SrZn4O5 (C2/m)

SrZn4O5 was built from SrCa4O5 (C2/m) by replacing Ca by Mg, then replacing Mg by Zn.

Method
Structure relaxed by r2SCAN in the program VASP. Also run on that structure: the hybrid HSE06 (VASP). Relaxed separately: PBEsol (VASP) and the machine-learned potential MACE-MPA-0.

Computing times, on virtual CPUs of a shared Intel Xeon server
Method | k-points | One run
r2SCAN (VASP) | 8×8×8 | not given
r2SCAN (GPAW) | 8×8×8 | 35 min on 8 CPUs
PBEsol (VASP) | 8×8×8 | not given
revTPSS (VASP) | 8×8×8 | not given
SCAN+rVV10 (VASP) | 8×8×8 | not given
HSE06 (VASP) | 5×5×5 | not given
MACE-MPA-0 | n/a | under 1 s on 1 CPU
One run is the wall time to compute the 10-atom cell from scratch, at fixed geometry with those k-points, plus any analysis of its bands, orbitals and charges, which differs between methods.

A machine-learned potential finds that this structure, once disturbed, distorts and gains at least 107 meV per atom.

Structure
The crystal is monoclinic (C2/m). Its primitive cell in extended XYZ format, in Å:
10
Lattice="-3.1144 0 0 1.5572 5.0852 -0.0056 1.5572 1.522 -7.2461" pbc="T T T"
O 1.557 3.304 -3.626
O 0 5.602 -4.913
O 0 1.006 -2.339
O 0 3.038 -6.136
O 0 3.57 -1.116
Zn -1.557 2.443 -1.781
Zn 1.557 4.164 -5.471
Zn 0 4.698 -2.964
Zn 0 1.909 -4.288
Sr 0 0 0

Sr has 6 O at 2.44 to 2.55 Å.

Stability
At 0 K, MACE-MPA-0 finds it unstable against strain.

Properties
Method | Band gap (eV) | Formation energy (eV/atom) | Volume per atom (Å³) | Harmonic-mean electron mass (m_e)
r2SCAN | 1.64 | −1.777 | 11.47 | 0.248
HSE06 | 2.71 | n/a | n/a | n/a
PBEsol | 1.04 | −1.612 | 11.36 | 0.215
MACE-MPA-0 | n/a | −1.658 | 11.90 | n/a

In r2SCAN the gap is direct; the valence edge is mainly O p and Zn d; the conduction edge is mainly Zn s and O s.